Relaxed structures: MoCo3Si5

One point defect at a time was put into MoCo3Si5: Mo-on-Si antisite (site 3 of 3); Si-on-Co antisite (next to 8 Si); Co interstitial. The perfect cell has 36 atoms. Its lattice was held, and the atoms relaxed.

A neutral Mo-on-Si antisite (site 3 of 3) in MoCo3Si5 (I-4m2), 36-atom cell, relaxed in r2SCAN:
36
Lattice="7.6004 0 0 0 -7.6004 0 1.9001 -1.9001 -8.1656" pbc="T T T"
Co 3.805 -7.603 -8.156
Co 7.595 -7.602 -8.16
Si 7.576 -5.719 -6.857
Mo 1.9 -3.8 -6.886
Si 7.576 -1.881 -6.855
Si 1.899 -7.601 -6.798
Si 5.701 -7.601 -6.814
Si 3.825 -5.72 -6.849
Si 5.701 -3.8 -6.844
Si 3.825 -1.881 -6.848
Co 1.898 -5.671 -5.442
Co 5.702 -5.703 -5.448
Co 1.899 -1.931 -5.437
Co 5.701 -1.899 -5.443
Mo 1.897 -7.6 -4.062
Mo 5.703 -7.6 -4.082
Si 3.805 -5.702 -4.096
Si 7.595 -5.703 -4.09
Mo 5.703 -3.8 -4.082
Si 3.806 -1.898 -4.083
Si 7.595 -1.898 -4.094
Mo 1.897 -3.8 -4.012
Co 3.8 -7.592 -2.734
Co 7.601 -7.597 -2.721
Co 3.803 -3.808 -2.726
Co 7.597 -3.803 -2.713
Si 5.685 -7.589 -1.354
Si 7.599 -1.896 -1.361
Si 1.915 -7.589 -1.35
Si 3.801 -5.704 -1.311
Si 7.6 -5.704 -1.294
Si 1.916 -3.811 -1.322
Si 5.684 -3.812 -1.347
Si 3.802 -1.896 -1.303
Co 1.897 -1.897 -0.003
Co 5.705 -1.898 -0.006

A neutral Mo-on-Si antisite (site 3 of 3) in MoCo3Si5 (I-4m2), 36-atom cell, relaxed in PBEsol:
36
Lattice="7.5848 0 0 0 -7.5848 0 1.8962 -1.8962 -8.1567" pbc="T T T"
Co 7.58 -7.587 -8.15
Co 3.797 -7.588 -8.145
Mo 1.896 -3.792 -6.877
Si 1.895 -7.585 -6.782
Si 5.69 -7.586 -6.8
Si 3.812 -5.703 -6.841
Si 7.565 -5.703 -6.849
Si 5.69 -3.792 -6.829
Si 3.812 -1.882 -6.84
Si 7.565 -1.882 -6.848
Co 1.894 -5.661 -5.437
Co 5.69 -5.69 -5.444
Co 1.895 -1.924 -5.432
Co 5.689 -1.896 -5.439
Mo 1.893 -7.585 -4.056
Mo 5.691 -7.585 -4.077
Si 3.798 -5.691 -4.092
Si 7.579 -5.691 -4.084
Mo 5.691 -3.792 -4.079
Si 3.798 -1.894 -4.079
Si 7.579 -1.893 -4.088
Mo 1.893 -3.792 -4.015
Co 3.792 -7.576 -2.729
Co 7.585 -7.582 -2.714
Co 3.795 -3.801 -2.722
Co 7.581 -3.796 -2.709
Si 1.911 -7.573 -1.354
Si 5.674 -7.573 -1.359
Si 5.673 -3.805 -1.352
Si 7.584 -1.892 -1.353
Si 3.793 -5.692 -1.308
Si 7.585 -5.692 -1.291
Si 1.911 -3.804 -1.329
Si 3.793 -1.892 -1.305
Co 1.895 -1.894 -0.004
Co 5.691 -1.894 -0.008

A neutral Si-on-Co antisite (next to 8 Si) in MoCo3Si5 (I-4m2), 36-atom cell, relaxed in r2SCAN:
36
Lattice="7.6004 0 0 0 -7.6004 0 1.9001 -1.9001 -8.1656" pbc="T T T"
Co 7.598 -7.599 -8.157
Si 7.6 -5.667 -6.882
Si 7.6 -1.933 -6.876
Si 1.77 -7.6 -6.76
Si 5.829 -7.6 -6.751
Si 3.8 -5.561 -6.772
Si 1.868 -3.8 -6.84
Si 5.735 -3.802 -6.831
Si 3.804 -2.045 -6.766
Co 1.908 -5.699 -5.469
Co 5.692 -5.7 -5.459
Co 1.909 -1.9 -5.463
Co 5.693 -1.901 -5.451
Mo 1.905 -7.596 -4.083
Mo 5.696 -7.605 -4.065
Si 3.8 -5.701 -4.083
Si 7.601 -5.706 -4.118
Mo 1.895 -3.804 -4.1
Mo 5.705 -3.796 -4.083
Si 7.605 -1.895 -4.083
Si 3.795 -1.899 -4.048
Co 3.802 -7.593 -2.696
Co 7.601 -7.592 -2.702
Co 3.8 -3.808 -2.707
Co 7.6 -3.808 -2.715
Si 1.9 -7.73 -1.406
Si 3.94 -5.7 -1.394
Si 7.455 -5.697 -1.4
Si 1.9 -3.672 -1.415
Si 5.701 -7.633 -1.326
Si 5.699 -3.765 -1.335
Si 3.834 -1.901 -1.284
Si 7.568 -1.901 -1.29
Si 1.9 -5.701 0
Co 1.902 -1.903 -0.009
Co 5.701 -1.9 0

A neutral Si-on-Co antisite (next to 8 Si) in MoCo3Si5 (I-4m2), 36-atom cell, relaxed in PBEsol:
36
Lattice="7.5848 0 0 0 -7.5848 0 1.8962 -1.8962 -8.1567" pbc="T T T"
Co 7.582 -7.583 -8.147
Si 7.584 -5.655 -6.875
Si 7.584 -1.928 -6.868
Si 3.794 -5.552 -6.766
Si 1.864 -3.792 -6.824
Si 5.724 -3.793 -6.815
Si 3.795 -2.038 -6.759
Si 1.769 -7.586 -6.746
Si 5.814 -7.584 -6.738
Co 1.903 -5.687 -5.463
Co 5.682 -5.687 -5.452
Co 1.904 -1.897 -5.456
Co 5.681 -1.897 -5.446
Mo 1.901 -7.58 -4.078
Mo 5.684 -7.59 -4.062
Si 3.792 -5.689 -4.078
Si 7.585 -5.695 -4.113
Mo 1.891 -3.797 -4.095
Mo 5.693 -3.788 -4.078
Si 7.59 -1.891 -4.078
Si 3.786 -1.895 -4.044
Co 3.794 -7.578 -2.693
Co 7.584 -7.577 -2.701
Co 3.794 -3.799 -2.704
Co 7.584 -3.799 -2.711
Si 1.895 -7.712 -1.411
Si 3.929 -5.687 -1.391
Si 7.443 -5.686 -1.398
Si 1.897 -3.667 -1.419
Si 5.689 -7.617 -1.333
Si 5.688 -3.757 -1.342
Si 3.826 -1.897 -1.282
Si 7.553 -1.897 -1.289
Si 1.896 -5.689 0
Co 1.898 -1.899 -0.01
Co 5.689 -1.895 0

A neutral Co interstitial in MoCo3Si5 (I-4m2), 36-atom cell, relaxed in r2SCAN:
37
Lattice="7.6004 0 0 0 -7.6004 0 1.9001 -1.9001 -8.1656" pbc="T T T"
Si 3.837 -1.881 -6.875
Si 7.654 -1.883 -6.882
Si 1.945 -7.67 -6.785
Si 5.747 -7.573 -6.832
Si 3.943 -5.683 -6.822
Si 7.548 -5.679 -6.829
Si 5.75 -3.79 -6.834
Si 1.941 -3.694 -6.787
Co 1.942 -5.681 -5.532
Co 5.75 -1.882 -5.486
Co 5.75 -5.681 -5.414
Co 1.942 -1.882 -5.402
Mo 1.953 -7.571 -4.094
Mo 5.738 -7.589 -4.091
Si 3.837 -5.689 -4.102
Si 7.655 -5.673 -4.091
Mo 1.934 -3.793 -4.091
Mo 5.757 -3.774 -4.088
Si 3.853 -1.874 -4.091
Si 7.639 -1.891 -4.08
Co 7.646 -7.578 -2.768
Co 3.845 -3.786 -2.781
Co 3.845 -7.578 -2.697
Co 7.646 -3.786 -2.65
Si 5.755 -7.581 -1.35
Si 7.648 -5.78 -1.353
Si 2.033 -3.786 -1.395
Si 5.658 -3.782 -1.397
Si 7.645 -1.784 -1.36
Si 1.937 -7.578 -1.348
Si 3.844 -5.673 -1.3
Si 3.846 -1.89 -1.307
Co 1.911 -5.647 -0.004
Co 5.781 -5.647 -0.008
Co 0.046 -3.781 -0.008
Co 1.911 -1.916 -0.008
Co 5.78 -1.916 -0.013

A neutral Co interstitial in MoCo3Si5 (I-4m2), 36-atom cell, relaxed in PBEsol:
37
Lattice="7.5848 0 0 0 -7.5848 0 1.8962 -1.8962 -8.1567" pbc="T T T"
Si 3.83 -1.877 -6.868
Si 7.638 -1.879 -6.875
Si 1.942 -7.652 -6.771
Si 5.735 -7.558 -6.818
Si 3.935 -5.671 -6.817
Si 7.532 -5.667 -6.823
Si 5.738 -3.781 -6.819
Si 1.937 -3.689 -6.773
Co 1.938 -5.67 -5.527
Co 5.738 -1.878 -5.481
Co 5.738 -5.67 -5.408
Co 1.938 -1.878 -5.397
Mo 1.949 -7.555 -4.09
Mo 5.726 -7.574 -4.087
Si 3.827 -5.678 -4.096
Si 7.641 -5.659 -4.087
Mo 1.93 -3.785 -4.087
Mo 5.745 -3.766 -4.084
Si 3.846 -1.87 -4.087
Si 7.622 -1.888 -4.078
Co 7.63 -7.562 -2.765
Co 3.837 -3.778 -2.777
Co 3.838 -7.562 -2.692
Co 7.63 -3.778 -2.647
Si 1.934 -7.563 -1.354
Si 5.742 -7.566 -1.356
Si 7.633 -5.768 -1.35
Si 2.027 -3.778 -1.4
Si 5.648 -3.773 -1.402
Si 7.63 -1.781 -1.357
Si 3.836 -5.662 -1.298
Si 3.839 -1.886 -1.305
Co 1.909 -5.638 -0.004
Co 5.767 -5.637 -0.008
Co 0.046 -3.773 -0.008
Co 1.909 -1.91 -0.008
Co 5.766 -1.91 -0.013
